Relaxed structures: Mn5Al8

In Mn5Al8, one Mn atom in 10 (next to 6 Al and 6 Mn) was replaced by Mg, Zn or Ag. All runs used one cell of 26 atoms, in which the atoms and the lattice relaxed.

Mg substituting for Mn (next to 6 Al and 6 Mn) in Mn5Al8 (R3m), 1 in 10, spin-polarized, relaxed in r2SCAN:
26
Lattice="-0.0588 0.0339 -7.9185 -6.5128 -3.7634 -2.6715 0.0028 7.522 -2.6715" pbc="T T T"
Mn -6.543 -1.041 -10.334
Mn -2.37 6.187 -10.334
Al -4.29 2.477 -10.133
Al -6.516 3.762 -9.558
Al -4.149 -0.409 -9.507
Al -1.72 3.797 -9.507
Al -6.537 1.111 -8.873
Al -4.231 5.105 -8.873
Mn -5.012 -2.82 -8.753
Mn -0.063 5.75 -8.753
Mn -2.418 1.396 -8.684
Al -6.515 -1.075 -7.423
Al -5.025 2.901 -7.42
Al -2.326 6.18 -7.423
Al -4.224 0.343 -6.897
Al -2.409 3.487 -6.897
Mg -1.617 0.933 -6.19
Mn -6.455 3.727 -5.429
Mn -4.199 2.424 -5.038
Al -6.521 -2.135 -4.714
Al -1.412 6.714 -4.714
Al -4.835 0.028 -4.221
Al -2.442 4.173 -4.221
Al -2.31 1.334 -3.487
Mn -4.255 -2.422 -3.39
Mn -0.03 4.896 -3.39

Mg substituting for Mn (next to 6 Al and 6 Mn) in Mn5Al8 (R3m), 1 in 10, spin-polarized, relaxed in PBEsol (doubtful):
26
Lattice="-0.0225 0.013 -7.7106 -6.3162 -3.6635 -2.5825 0.0146 7.3017 -2.5825" pbc="T T T"
Mn -6.307 2.066 -11.18
Mn -4.943 4.43 -11.18
Mn -6.317 -1.135 -9.938
Al -4.111 2.373 -9.862
Mn -2.175 6.038 -9.938
Al -6.291 3.632 -9.28
Al -3.947 -0.615 -9.202
Al -1.441 3.726 -9.202
Al -6.275 1.033 -8.73
Al -4.033 4.918 -8.73
Mn -2.23 1.288 -8.529
Al -6.273 -1.016 -7.22
Al -2.257 5.941 -7.22
Al -4.927 2.844 -7.127
Al -4.015 0.449 -6.684
Al -2.396 3.253 -6.684
Mg -1.55 0.895 -5.992
Mn -6.306 1.135 -5.952
Mn -4.136 4.894 -5.952
Mn -6.246 3.606 -5.155
Mn -4.116 2.376 -4.785
Al -6.294 -2.103 -4.528
Al -1.326 6.502 -4.528
Al -4.819 0.047 -4.05
Al -2.45 4.15 -4.05
Al -2.242 1.294 -3.392

Zn substituting for Mn (next to 6 Al and 6 Mn) in Mn5Al8 (R3m), 1 in 10, spin-polarized, relaxed in r2SCAN:
26
Lattice="0.0166 -0.0096 -7.8323 -6.4794 -3.6955 -2.6018 -0.0393 7.459 -2.6018" pbc="T T T"
Mn -6.476 -1.06 -10.157
Mn -2.32 6.139 -10.157
Al -4.189 2.419 -10.002
Al -6.485 3.744 -9.355
Al -4.156 -0.42 -9.199
Al -1.714 3.809 -9.199
Mn -4.988 -2.861 -8.659
Mn -0.016 5.75 -8.659
Mn -2.329 1.345 -8.539
Al -6.447 -1.06 -7.392
Al -2.305 6.113 -7.392
Al -4.939 2.852 -7.317
Al -3.969 0.42 -6.578
Al -2.348 3.228 -6.578
Al -4.221 -2.354 -6.169
Zn -1.317 0.76 -6.179
Al -0.072 4.832 -6.169
Mn -6.481 3.742 -5.455
Mn -4.278 2.47 -4.89
Al -4.827 0.124 -4.006
Al -2.52 4.118 -4.006
Al -2.31 1.333 -3.639
Mn -4.172 -2.363 -3.309
Mn -0.04 4.794 -3.309
Al -1.549 -0.831 -2.108
Al -0.055 1.757 -2.108

Zn substituting for Mn (next to 6 Al and 6 Mn) in Mn5Al8 (R3m), 1 in 10, spin-polarized, relaxed in PBEsol (doubtful):
26
Lattice="0.0118 -0.0068 -7.6396 -6.2812 -3.6238 -2.5401 -0.0023 7.2516 -2.5401" pbc="T T T"
Mn -6.248 2.055 -11.049
Mn -4.904 4.384 -11.049
Mn -6.264 -1.156 -9.808
Mn -2.131 6.003 -9.808
Al -4.048 2.337 -9.729
Al -6.269 3.619 -9.185
Al -3.906 -0.609 -9.063
Al -1.426 3.687 -9.063
Al -6.251 1.037 -8.637
Al -4.023 4.895 -8.637
Mn -2.17 1.253 -8.417
Al -6.231 -1.012 -7.164
Al -2.24 5.902 -7.164
Al -4.916 2.838 -7.033
Al -3.901 0.491 -6.55
Al -2.376 3.133 -6.55
Zn -1.471 0.849 -5.935
Mn -6.277 1.127 -5.871
Mn -4.115 4.872 -5.871
Mn -6.244 3.605 -5.08
Mn -4.128 2.383 -4.706
Al -6.268 -2.058 -4.493
Al -1.352 6.458 -4.493
Al -4.809 0.061 -3.967
Al -2.457 4.134 -3.967
Al -2.243 1.295 -3.424

Ag substituting for Mn (next to 6 Al and 6 Mn) in Mn5Al8 (R3m), 1 in 10, spin-polarized, relaxed in r2SCAN:
26
Lattice="-0.0314 0.0181 -7.8912 -6.5016 -3.7532 -2.6475 -0.0005 7.5071 -2.6475" pbc="T T T"
Mn -6.518 1.934 -11.361
Mn -4.934 4.678 -11.361
Mn -6.5 -1.033 -10.297
Mn -2.355 6.145 -10.297
Al -4.255 2.456 -10.067
Al -6.493 3.749 -9.528
Al -4.129 -0.405 -9.437
Al -1.713 3.778 -9.437
Mn -2.377 1.373 -8.672
Al -6.478 -1.08 -7.429
Al -5.036 2.907 -7.36
Al -2.303 6.15 -7.429
Al -4.124 0.378 -6.821
Al -2.389 3.382 -6.821
Al -4.239 -2.398 -6.183
Al -0.042 4.87 -6.183
Ag -1.616 0.933 -6.034
Mn -6.48 3.741 -5.363
Mn -4.208 2.43 -4.983
Al -4.822 0.017 -4.183
Al -2.426 4.167 -4.183
Al -2.317 1.338 -3.484
Mn -4.227 -2.421 -3.371
Mn -0.017 4.872 -3.371
Al -1.43 -0.809 -2.065
Al -0.014 1.643 -2.065

Ag substituting for Mn (next to 6 Al and 6 Mn) in Mn5Al8 (R3m), 1 in 10, spin-polarized, relaxed in PBEsol (doubtful):
26
Lattice="-0.0043 0.0025 -7.678 -6.3032 -3.6455 -2.5617 0.0055 7.2814 -2.5617" pbc="T T T"
Mn -6.274 3.623 -12.771
Mn -6.266 2.05 -11.123
Mn -4.908 4.402 -11.123
Mn -6.273 -1.15 -9.9
Mn -2.141 6.008 -9.9
Al -4.083 2.357 -9.773
Al -6.277 3.624 -9.244
Al -3.919 -0.613 -9.145
Al -1.429 3.7 -9.145
Al -6.273 1.036 -8.694
Al -4.034 4.915 -8.694
Mn -2.189 1.264 -8.483
Al -6.243 -1.015 -7.208
Al -2.242 5.914 -7.208
Al -4.941 2.853 -7.068
Al -3.956 0.479 -6.645
Al -2.393 3.186 -6.645
Mn -6.296 1.126 -5.922
Mn -4.123 4.889 -5.922
Ag -1.599 0.923 -5.834
Mn -4.126 2.382 -4.739
Al -6.281 -2.089 -4.519
Al -1.331 6.484 -4.519
Al -4.816 0.05 -4.02
Al -2.451 4.146 -4.02
Al -2.255 1.302 -3.365
